Ge8S3Se4Te (Pm)

The starting structure is that of GeSe (Pnma), with 1/8 of the Se replaced by Te and 3/8 of the Se replaced by S in one ordered arrangement.

We optimised the atoms and lattice with plane-wave rev-vdW-DF2 in VASP, keeping the symmetry. We then ran the hybrid PBE0@PBE (GPAW) and GLLB-SC (GPAW) on the result.

Computing times, on virtual CPUs of a shared server
Method | k-points | One run
rev-vdW-DF2 (VASP) | 3×7×3 | not given
GLLB-SC (GPAW) | 3×7×3 | 3.2 min on 2 CPUs
PBE0@PBE (GPAW) | 2×4×2 | 2.7 min on 4 CPUs
One run is the wall time to compute the 16-atom cell from scratch, at fixed geometry with those k-points, plus any analysis of its bands, orbitals and charges, which differs between methods.

The PBE0@PBE k-mesh misses a band edge, which was reached by a step of 0.19 eV along the rev-vdW-DF2 bands. Spin-orbit coupling is left out of the properties listed below, though the crystal holds Te. The formation energy's elemental references include the S8 molecule.

Band gap (eV): rev-vdW-DF2 gives 0.69, PBE0@PBE gives 1.63, GLLB-SC gives 1.27
Formation energy (eV/atom): rev-vdW-DF2 gives −0.265
Volume per atom (Å³): rev-vdW-DF2 gives 23.21
Harmonic-mean electron mass (m_e): rev-vdW-DF2 gives 0.242, GLLB-SC gives 0.262

In rev-vdW-DF2 the gap is nearly direct; the conduction edge is mainly Ge p.

The crystal is monoclinic (Pm). Its primitive cell in POSCAR format:
Ge8S3Se4Te
1.0
-0.0575 0 -8.7673
0 3.8575 0
10.9793 0 -0.009
S Ge Se Te
3 8 4 1
Direct
0.2554 0 0.1436
0.7519 0.5 0.8519
0.5059 0 0.6583
0.0766 0.5 0.1122
0.4537 0 0.8761
0.3017 0 0.363
0.1932 0.5 0.6271
0.5532 0.5 0.1175
0.9322 0 0.8799
0.7835 0 0.3742
0.6864 0.5 0.6338
0.2552 0.5 0.8581
0.9956 0 0.6509
0.4996 0.5 0.3502
0.7507 0 0.1415
0.0052 0.5 0.3615